Relaxed structures: GaAs

The crystal structure of GaAs was changed from zinc blende to NiAs type, wurtzite or Pa-3. The composition was held, and the atoms and the lattice relaxed within each structure's symmetry.

GaAs (F-43m), relaxed in N12 (VASP):
{"group": "F-43m", "cell": {"a": 5.649}, "sites": [["As", "4c", 0.25, 0.25, 0.25], ["Ga", "4a", 0, 0, 0]]}

GaAs (P63/mmc), relaxed in N12 (VASP):
{"group": "P6_3/mmc", "cell": {"a": 3.67, "c": 6.266}, "sites": [["As", "2c", "1/3", "2/3", 0.25], ["Ga", "2a", 0, 0, 0]]}

GaAs (P63mc), relaxed in N12 (VASP):
{"group": "P6_3mc", "cell": {"a": 3.981, "c": 6.557}, "sites": [["As", "2b", "1/3", "2/3", 0.3739], ["Ga", "2b", "1/3", "2/3", 0]]}
